Orthorhombic FePI from first principles

The starting structure is that of FeTe2 (Pnnm), with Te replaced by equal parts of P and I in one ordered arrangement.

How was it computed?
Structure relaxed by PBEsol in the program GPAW. Also run on that structure: G0W0@PBE (VASP). Relaxed separately: PBEsol+U (VASP; U = 4.3 eV on Fe d).

Computing times, on virtual CPUs of a shared server
Method | k-points | One run
PBEsol (GPAW) | 8×5×5 | 51 s on 2 CPUs
PBEsol+U (VASP) | 8×5×5 | not given
r2SCAN (VASP) | 8×5×5 | not given
G0W0@PBE (VASP) | 4×3×2 | not given
One run is the wall time to compute the 6-atom cell from scratch, at fixed geometry with those k-points, plus any analysis of its bands, orbitals and charges, which differs between methods.

The G0W0@PBE k-mesh misses a band edge, which was reached by a step of 0.10 eV along the PBEsol bands. The properties listed below are for a state with no moment on Fe. Spin-orbit coupling is left out of the properties listed below, though the crystal holds I. The formation energy's elemental references include the I2 molecule and orthorhombic P.

Where are the atoms?
{"space_group": "Pmn21 (No. 31)", "abc_angstrom": [3.543, 5.105, 5.86], "angles": [90, 90, 90], "sites": [["P", "2a", 0, 0.9956, 0.3539], ["Fe", "2a", 0, 0.8011, 0.0106], ["I", "2a", 0, 0.5402, 0.6355]]}

What is known of its stability?
At 0 K, PBEsol finds no imaginary vibration at the zone centre.

What does the calculation predict?
Property | PBEsol | G0W0@PBE | PBEsol+U
Band gap (eV) | 0.34 | 0.66 | 0.69
Formation energy (eV/atom) | −0.167 | n/a | n/a
Volume per atom (Å³) | 17.66 | n/a | 17.49
Bulk modulus (GPa) | 103 | n/a | 94

In PBEsol the gap is indirect; the valence edge is mainly Fe d and I p; the conduction edge is mainly Fe d. r2SCAN in the program VASP disagrees on the formation energy, giving 0.094 eV/atom. The machine-learned potential MACE-MPA-0 disagrees on the formation energy, giving 0.069 eV/atom. The hybrid HSE06 in the program VASP has no result, as it failed a test of convergence.